Relaxed structures: HgSnCO

In HgSnCO, every C atom was replaced by Si or Ge. Each began in the structure of HgSnCO, and the atoms and the lattice relaxed within its symmetry.

HgSnSiO (R3m), unstable to distortion according to a learned potential, relaxed in PBE:
{"group": "R3m", "cell": {"a": 4.167, "c": 19.161}, "sites": [["Hg", "3a", 0, 0, 0.499], ["O", "3a", 0, 0, 0.1142], ["Si", "3a", 0, 0, 0.6281], ["Sn", "3a", 0, 0, 0.0087]]}

HgSnGeO (R3m), unstable to distortion according to a learned potential, relaxed in PBE:
{"group": "R3m", "cell": {"a": 4.241, "c": 19.39}, "sites": [["Ge", "3a", 0, 0, 0.3717], ["Hg", "3a", 0, 0, 0.5035], ["O", "3a", 0, 0, 0.8855], ["Sn", "3a", 0, 0, 0.9893]]}
